Crystal record: Sn2Ge3Se2Te2S (Cm)

Sn2Ge3Se2Te2S was derived from Sn2Ge3Se2Te3 (Cm; itself made from GeTe by substitution) by replacing 33.3% of the Te by S in an ordered pattern.

The geometry is from PBEsol (VASP, 500 eV cutoff) under symmetry constraints. Single-point runs followed with the hybrid HSE06 (VASP). Values from the machine-learned potential SevenNet-l3i5 follow a separate relaxation.

Computing times, on virtual CPUs of a shared server
Method | k-points | One run
PBEsol (VASP) | 6×4×6 | 3.3 min on 6 CPUs
revTPSS (VASP) | 6×4×6 | 5.6 min on 4 CPUs
HSE06 (VASP) | 3×2×3 | 4.9 min on 16 CPUs
SevenNet-l3i5 | n/a | 1.1 s on 1 CPU
One run is the wall time to compute the 10-atom cell from scratch, at fixed geometry with those k-points, plus any analysis of its bands, orbitals and charges, which differs between methods.

The HSE06 k-mesh misses a band edge, which was reached by a step of 0.45 eV along the PBEsol bands. Spin-orbit coupling is left out of the properties listed below, though the crystal holds Te. The formation energy's elemental references include the S8 molecule.

Band gap (eV): PBEsol gives 0.19, HSE06 gives 0.63
Formation energy (eV/atom): PBEsol gives −0.235, SevenNet-l3i5 gives −0.243
Volume per atom (Å³): PBEsol gives 25.33, SevenNet-l3i5 gives 27.50

The PBEsol gap is so narrow that the bands may be crossed or inverted.

At 0 K, SevenNet-l3i5 finds a vibration that is very soft or unstable.

The crystal is monoclinic (Cm). Its primitive cell in JSON:
{"lattice_angstrom": [[-4.0869, 0.0, 0.0], [0.0, 1.9305, 5.6827], [2.0434, 9.1823, -5.0721]], "species": ["Ge", "Ge", "Ge", "Se", "Se", "Sn", "Sn", "S", "Te", "Te"], "fractional": [[0.7908, 0.7676, 0.5816], [0.605, 0.5813, 0.2101], [0.3954, 0.4208, 0.7907], [0.3938, 0.9806, 0.7875], [0.2078, 0.6547, 0.4155], [0.9885, 0.021, 0.977], [0.217, 0.1829, 0.4339], [0.8211, 0.4017, 0.6422], [0.6127, 0.1002, 0.2254], [0.01, 0.5361, 0.02]]}